Orthorhombic NaNi3F7 from first principles

The starting structure is that of NaCu3F7 (C2/c), with Cu replaced by Ni.

VASP relaxed the atoms and the lattice in PBE+U, with PBE PAW potentials (F, Na_pv, Ni_pv), a 520 eV cutoff, Gaussian smearing of 0.05 eV, U = 6.2 eV on Ni d and 4×4×4 k-points along the computed cell's own vectors. r2SCAN was run once at that geometry, with no U, from the same starting spins. The spins are collinear and spin–orbit coupling is left out, so no moment has an orbital part. An atom's moment is the part within a sphere round it, so the atoms' moments needn't add up to the cell's. In a test, such moments on V to Ni lay typically 0.2 to 0.4 μB from measured ordered moments. In a test, a search of spin orders like the one below ended with antiparallel spins for three in four known antiferromagnets, and with parallel ones for seven in eight ferromagnets.

Computing times, on virtual CPUs of a shared Intel Xeon server
Method | k-points | Work | Runs | Total CPU time
PBE+U (VASP) | 4×4×4 | 1 cell of 22 atoms, relaxed | 6 | 7.2 h
r2SCAN (VASP) | 4×4×4 | 1 cell of 22 atoms, fixed geometry | 1 | 2.3 h
A total includes any relaxation, mostly from another method's geometry, and further runs for band edges, spin states, other properties or references, whose cells and meshes can differ.

A machine-learned potential finds that the relaxed structure, once disturbed, distorts and gains about 25 meV per atom or more. The PBE+U formation energy is against the pure elements, each relaxed by the same method but with no U on Ni. It includes the fitted corrections of Wang et al. (2021) that the Materials Project uses: −0.462 eV for each F and −2.541 eV for each Ni. In a test on known compounds, such values lay typically 0.05 eV per atom from measured enthalpies, and over 0.18 in one case of ten. It doesn't show whether the crystal is stable against other compounds.

The crystal is orthorhombic (Imma). Its 22-atom cell in extended XYZ format, in Å:
22
Lattice="6.2878 -3.6047 -0.1204 6.2878 3.6047 -0.1204 -3.7946 0 5.8941" pbc="T T T"
F 5.339 -2.913 1.353
F 3.442 2.913 4.3
F 3.88 -0.065 0.414
F 6.798 -0.065 2.292
F 4.901 0.065 5.239
F 1.983 0.065 3.361
F 7.4 2.158 0.783
F 3.278 2.158 1.923
F 1.21 2.158 5.135
F 5.674 2.158 3.465
F 7.571 -2.158 0.518
F 3.107 -2.158 2.188
F 5.503 -2.158 3.73
F 1.381 -2.158 4.87
Na 6.288 0 -0.12
Na 4.39 0 2.827
Ni 1.247 -1.802 2.887
Ni 3.144 1.802 -0.06
Ni -1.897 0 2.947
Ni 0 0 0
Ni 1.247 1.802 2.887
Ni 3.144 -1.802 -0.06

Spin moments in μB, in the same order of atoms:
PBE+U: 0.00 0.00 0.00 0.00 0.00 0.00 −0.02 0.03 −0.02 0.03 −0.02 0.03 0.03 −0.02 0.00 0.00 1.84 1.84 1.83 −1.82 −1.85 −1.85
r2SCAN: 0.00 0.00 0.00 0.00 0.00 0.00 −0.03 0.04 −0.03 0.04 −0.03 0.04 0.04 −0.03 0.00 0.00 1.75 1.75 1.74 −1.74 −1.77 −1.77

Property | Method and value
Net spin moment of the 22-atom cell | PBE+U gives 0.00 μB, r2SCAN gives 0.00 μB
Formation energy | PBE+U gives −2.400 eV/atom
Volume | PBE+U gives 11.99 Å³ per atom

In PBE+U the state given has antiparallel spins that cancel, and a gap at the computed k-points. Its spins started with sizes of 3 μB on Ni. The crystal was first relaxed from a start with parallel spins, and two other patterns of signs were then tried at that geometry. The lower lay 7 meV per atom of Ni below the first state, so it was relaxed in its turn and is the one given. The first had parallel spins, with a net moment of 12.00 μB for this cell. So small a difference leaves the true order open. The relaxation kept the symmetry of the atoms and their starting spins. Any distortions of under 0.02 Å were then averaged out. The crystal started in the space group C2/c and ended in Imma. That change may belong to this one state at 0 K, and need not be seen in a sample.